Monoclinic V7W2Mo2 from first principles

The starting structure is a calculated one from the Alexandria database (agm005569512).

Method
The geometry is from r2SCAN (our DFT code, 500 eV cutoff) under symmetry constraints. Single-point runs followed with the hybrid HSE06 (our DFT code). Values from PBEsol (our DFT code) and the machine-learned potential PET-OMAD-S follow a separate relaxation.

Computing times, on virtual CPUs of a shared AMD EPYC server
Method | k-points | One run
r2SCAN (our DFT code) | 8×8×6 | 2.1 min on 1 CPU
r2SCAN (VASP) | 8×8×6 | not given
PBEsol (our DFT code) | 8×8×6 | 77 s on 1 CPU
r2SCAN+SOC (our DFT code) | 8×8×6 | 87 s on 4 CPUs
HSE06 (our DFT code) | 8×8×6 | 70 s on 12 CPUs
HSE03 (our DFT code) | 8×8×6 | 66 s on 12 CPUs
PET-OMAD-S | n/a | under 1 s on 1 CPU
One run is the wall time to compute the 11-atom cell from scratch, at fixed geometry with those k-points, plus any analysis of its bands, orbitals and charges, which differs between methods.

HSE06 tends to make a metal's bands too wide and its moments too large, so a GGA is often nearer to measurement. The density of states is a broadened average over interpolated bands, and can be 20% or more from the value at the Fermi level itself.

Structure
The crystal is monoclinic (C2/m). Its primitive cell in extended XYZ format, in Å:
11
Lattice="6.3399 -2.1396 -0.0131 6.3399 2.1396 -0.0131 -3.3702 0 5.7288" pbc="T T T"
V 0 0 0
V -0.376 0 2.589
V 9.686 0 3.113
V -0.795 0 5.228
V 10.105 0 0.474
V 1.852 0 4.658
V 7.458 0 1.044
Mo 2.226 0 2.048
Mo 7.083 0 3.654
W 4.843 0 1.519
W 4.467 0 4.183

Properties
Formation energy (eV/atom): r2SCAN gives −0.084, PBEsol gives −0.084, PET-OMAD-S gives −0.088
Volume per atom (Å³): r2SCAN gives 14.11, PBEsol gives 13.83, PET-OMAD-S gives 13.86
Bulk modulus (GPa): PBEsol gives 234, PET-OMAD-S gives 205
Density of states within 0.4 eV of E_F (states/eV per atom): r2SCAN gives 1.08, HSE06 gives 0.90, PBEsol gives 1.09
Shear modulus (GPa): PBEsol gives 57, PET-OMAD-S gives 45
Debye temperature from elasticity (K): PBEsol gives 335, PET-OMAD-S gives 297

It has no band gap in r2SCAN, and the states at the Fermi level are mainly V d. It has none in HSE06 or HSE03 either.

Stability
At 0 K, PBEsol finds no imaginary vibration at the zone centre.